Relaxed structures: InPS3Se

In InPS3Se, one S atom in 18 (site 2 of 3) was replaced by O, Cl or Te. All runs used one cell of 36 atoms, in which the atoms and the lattice relaxed.

InPS3Se (P1), relaxed in r2SCAN+D3(BJ)-ATM:
36
Lattice="-2.9085 8.5798 -4.5984 2.8274 8.7658 4.5712 5.6754 -0.223 -9.1584" pbc="T T T"
S 3.915 4.202 -10.367
S 1.697 6.897 -10.355
S 3.888 9.984 -10.376
In 5.642 5.555 -9.156
In 5.615 11.337 -9.165
In 5.588 17.118 -9.174
Se 4.225 1.59 -7.999
Se 4.197 7.372 -8.008
S 1.291 9.665 -7.96
Se 4.17 13.154 -8.017
P 5.672 8.543 -6.851
P -0.034 8.562 -6.857
P 5.645 14.325 -6.86
P 5.699 2.761 -6.842
S 4.579 4.099 -5.765
S 1.063 7.205 -5.792
S 6.769 7.186 -5.786
S -1.154 9.9 -5.78
S 4.552 9.881 -5.774
S 1.036 12.987 -5.801
In 2.818 2.775 -4.572
In 2.791 8.557 -4.581
In 2.764 14.339 -4.591
Se 1.373 4.592 -3.424
S -1.533 6.885 -3.377
S 4.173 6.867 -3.371
Se 1.346 10.374 -3.433
S 4.146 12.649 -3.38
Se 1.319 16.156 -3.442
P 2.847 5.764 -2.267
P 2.82 11.546 -2.276
S 1.728 7.102 -1.191
S 3.918 10.189 -1.212
S 1.701 12.884 -1.2
S 1.348 4.087 1.213
S 1.321 9.869 1.204

O substituting for S (site 2 of 3) in InPS3Se (P1), 1 in 18, relaxed in HSE06:
36
Lattice="-2.9458 8.7134 -4.5325 2.9283 8.9747 4.6023 5.8223 -0.256 -9.1304" pbc="T T T"
S 4.164 10.392 -10.586
S 4.055 4.27 -10.334
In 5.809 -0.214 -9.13
In 5.774 5.571 -9.073
Se 4.383 1.621 -7.988
O 6.504 3.961 -7.895
Se 4.395 7.453 -7.938
S 1.34 9.805 -7.862
Se 4.398 13.401 -7.932
P 5.807 2.963 -6.959
P 0.036 8.677 -6.765
P 5.835 8.692 -6.812
P 5.849 14.594 -6.773
S 4.687 4.135 -5.7
S 1.164 7.363 -5.683
S 7.008 7.402 -5.747
S -1.125 9.996 -5.712
S 4.675 9.984 -5.728
S 1.202 13.203 -5.669
S 4.705 15.887 -5.677
In 2.935 2.806 -4.533
In 2.917 8.695 -4.494
In 2.916 14.595 -4.483
Se 1.523 4.63 -3.327
S -1.609 7.023 -3.331
Se 1.525 10.537 -3.31
S 4.281 12.874 -3.304
Se 1.518 16.439 -3.307
S 4.241 7.001 -3.221
P 2.971 5.803 -2.155
P 2.98 11.761 -2.191
S 4.111 10.447 -1.113
S 1.852 13.1 -1.128
S 1.838 7.055 -0.983
In -0.016 11.855 -0.018
S 1.281 10.093 1.197

O substituting for S (site 2 of 3) in InPS3Se (P1), 1 in 18, relaxed in PBEsol:
36
Lattice="-2.8841 8.5047 -4.4912 2.8398 8.7301 4.521 5.6863 -0.2383 -9.0154" pbc="T T T"
S 4.021 10.038 -10.434
S 3.926 4.081 -10.188
S 1.761 6.836 -10.139
In 5.677 -0.216 -9.012
In 5.622 5.443 -8.963
Se 4.199 1.61 -7.916
Se 4.187 7.324 -7.899
Se 4.19 13.088 -7.889
S 1.384 9.567 -7.791
P 5.677 2.889 -6.862
P 0.033 8.47 -6.705
P 5.686 8.478 -6.742
P 5.695 14.218 -6.719
S 6.789 7.118 -5.67
S 4.576 9.825 -5.655
S 4.591 4.119 -5.615
S 1.106 7.095 -5.627
S -1.089 9.83 -5.643
S 1.13 12.779 -5.631
In 2.853 2.738 -4.484
In 2.836 8.478 -4.461
In 2.818 14.221 -4.47
Se 1.386 4.56 -3.344
S -1.483 6.826 -3.311
Se 1.378 10.295 -3.323
S 4.238 12.531 -3.306
Se 1.367 16.057 -3.345
S 4.216 6.82 -3.204
P 2.887 11.46 -2.195
P 2.893 5.653 -2.149
S 3.959 10.084 -1.115
S 1.81 12.849 -1.124
S 1.811 6.952 -0.962
In -0.022 11.538 -0.03
O 0.764 4.1 1.226
S 1.336 9.814 1.167

O substituting for S (site 2 of 3) in InPS3Se (P1), 1 in 18, relaxed in r2SCAN:
36
Lattice="-2.945 8.6504 -4.5236 2.9069 8.8966 4.5813 5.7759 -0.2548 -9.0845" pbc="T T T"
S 4.088 10.271 -10.515
S 3.996 4.205 -10.275
S 1.753 6.896 -10.237
In 5.765 -0.226 -9.085
In 5.721 5.519 -9.023
Se 4.32 1.604 -7.952
O 6.498 3.907 -7.861
Se 4.325 7.409 -7.917
Se 4.318 13.29 -7.895
S 1.345 9.737 -7.845
P 5.767 2.931 -6.921
P 5.787 8.621 -6.78
P 0.024 8.624 -6.744
P 5.792 14.472 -6.742
S 4.652 4.139 -5.685
S 1.131 7.282 -5.668
S 6.931 7.3 -5.712
S 4.641 9.937 -5.701
S -1.13 9.957 -5.69
S 1.144 13.073 -5.638
In 2.907 2.79 -4.517
In 2.888 8.623 -4.479
In 2.87 14.48 -4.472
Se 1.474 4.607 -3.323
S -1.577 6.953 -3.335
Se 1.469 10.451 -3.301
S 4.261 12.763 -3.306
Se 1.46 16.327 -3.309
S 4.238 6.936 -3.215
P 2.943 11.668 -2.186
P 2.943 5.759 -2.144
S 4.054 10.335 -1.103
S 1.822 13.029 -1.134
S 1.818 7.034 -0.982
In -0.027 11.751 -0.018
S 1.306 10.002 1.186

Te substituting for S (site 2 of 3) in InPS3Se (P1), 1 in 18, relaxed in HSE06:
36
Lattice="-2.9625 8.9147 -4.6702 2.9024 9.076 4.5653 5.8338 -0.184 -9.2436" pbc="T T T"
S 4.072 4.544 -10.512
S 4.009 10.406 -10.395
In 5.778 11.782 -9.259
Se 4.365 13.665 -8.157
Se 4.403 7.715 -8.135
Se 4.382 1.584 -7.974
S 1.229 10.068 -8.033
P 5.835 8.913 -6.96
P 5.794 14.895 -7.006
P -0.042 8.895 -6.939
P 5.827 2.79 -6.82
S 1.13 7.587 -5.894
S 6.972 7.582 -5.908
S 4.679 10.204 -5.869
S 1.083 13.669 -5.939
S 4.638 16.187 -5.912
S 4.692 4.135 -5.777
S -1.197 10.182 -5.842
In 2.893 8.904 -4.688
In 2.879 14.905 -4.678
In 2.871 2.896 -4.581
In 8.706 8.879 -4.648
Se 1.48 4.794 -3.482
S 4.231 7.142 -3.517
Se 1.49 10.754 -3.514
Se 1.444 16.738 -3.531
S -1.669 7.16 -3.438
S 4.176 13.153 -3.446
P 2.919 6.062 -2.384
P 2.909 11.978 -2.342
S 1.757 7.414 -1.389
S 4.071 10.656 -1.305
S 1.758 13.242 -1.219
In 0.001 6.114 -0.123
Te 1.602 4.221 1.09
S 1.297 10.259 1.208

Te substituting for S (site 2 of 3) in InPS3Se (P1), 1 in 18, relaxed in PBEsol:
36
Lattice="-2.9026 8.6787 -4.6135 2.8058 8.8128 4.4904 5.7013 -0.1811 -9.1259" pbc="T T T"
S 3.938 4.321 -10.376
S 1.719 7.01 -10.314
S 3.851 10.036 -10.257
In 5.607 11.451 -9.154
In 5.673 -0.174 -9.088
Se 4.198 7.523 -8.068
Se 4.138 13.334 -8.12
S 1.278 9.763 -7.953
Se 4.18 1.596 -7.923
P -0.049 8.643 -6.854
P 5.689 8.657 -6.883
P 5.623 14.48 -6.936
P 5.678 2.729 -6.743
S 1.013 13.198 -5.858
S 1.066 7.271 -5.811
S 6.773 7.274 -5.828
S 4.577 9.998 -5.786
S 4.588 4.116 -5.684
S -1.132 9.998 -5.743
In 2.814 8.638 -4.64
In 2.791 14.484 -4.618
In 2.799 2.805 -4.517
Se 1.342 4.685 -3.47
S 4.212 6.916 -3.483
Se 1.349 10.476 -3.518
S -1.552 6.972 -3.392
S 4.147 12.759 -3.417
P 2.838 5.89 -2.359
P 2.823 11.628 -2.32
S 1.726 7.293 -1.363
S 3.924 10.244 -1.284
S 1.724 12.947 -1.188
In -0.021 5.939 -0.139
Te 1.648 4.086 1.039
Se 4.181 7.608 1.086
S 1.328 9.962 1.167

Te substituting for S (site 2 of 3) in InPS3Se (P1), 1 in 18, relaxed in r2SCAN:
36
Lattice="-2.9642 8.8418 -4.6615 2.8727 8.9879 4.5503 5.7992 -0.1892 -9.2152" pbc="T T T"
S 4.019 4.468 -10.479
S 3.94 10.285 -10.361
In 5.721 11.669 -9.234
Se 4.33 7.641 -8.109
Se 4.286 13.549 -8.146
Se 4.322 1.584 -7.967
S 1.232 9.957 -8.027
P 5.735 14.758 -6.988
P -0.059 8.809 -6.923
P 5.787 8.827 -6.938
P 5.779 2.77 -6.793
S 1.091 7.482 -5.869
S 6.902 7.479 -5.878
S 4.641 10.145 -5.858
S 1.059 13.509 -5.943
S 4.593 16.072 -5.895
S 4.65 4.13 -5.755
S -1.199 10.127 -5.838
In 2.862 8.818 -4.68
In 2.843 14.761 -4.668
In 2.843 2.858 -4.56
In 8.643 8.794 -4.633
Se 1.434 4.753 -3.473
S 4.229 7.067 -3.516
Se 1.438 10.661 -3.516
Se 1.374 16.576 -3.528
S -1.642 7.101 -3.434
S 4.168 13.017 -3.44
P 2.9 6.004 -2.378
P 2.878 11.862 -2.334
S 1.754 7.374 -1.38
S 4.013 10.513 -1.295
S 1.743 13.149 -1.212
In -0.016 6.061 -0.127
Te 1.612 4.197 1.094
S 1.302 10.152 1.188

Te substituting for S (site 2 of 3) in InPS3Se (P1), 1 in 18, relaxed in r2SCAN+D3(BJ)-ATM:
36
Lattice="-2.9404 8.6893 -4.6609 2.8197 8.821 4.5464 5.7194 -0.1939 -9.2082" pbc="T T T"
S 3.936 4.343 -10.472
S 3.852 10.066 -10.362
In 5.622 11.451 -9.235
Se 4.167 13.308 -8.154
Se 4.218 7.497 -8.098
Se 4.222 1.564 -7.973
S 1.235 9.771 -8.024
P 5.629 14.487 -6.987
P -0.073 8.648 -6.919
P 5.692 8.66 -6.933
P 5.688 2.722 -6.79
S 1.051 7.305 -5.861
S 6.784 7.3 -5.868
S 4.566 9.997 -5.859
S 1.023 13.225 -5.946
S 4.508 15.816 -5.895
S 4.576 4.092 -5.751
S -1.189 9.987 -5.839
In 2.812 8.651 -4.682
In 2.784 14.486 -4.666
In 2.799 2.798 -4.552
In 8.512 8.628 -4.631
Se 1.372 4.666 -3.466
S 4.197 6.934 -3.508
Se 1.371 10.468 -3.516
Se 1.293 16.273 -3.528
S -1.597 6.98 -3.433
S 4.132 12.772 -3.439
P 2.855 5.89 -2.371
P 2.826 11.641 -2.33
S 1.729 7.273 -1.372
S 3.933 10.275 -1.288
S 1.712 12.947 -1.211
In -0.036 5.953 -0.135
Te 1.613 4.131 1.096
S 1.3 9.962 1.178
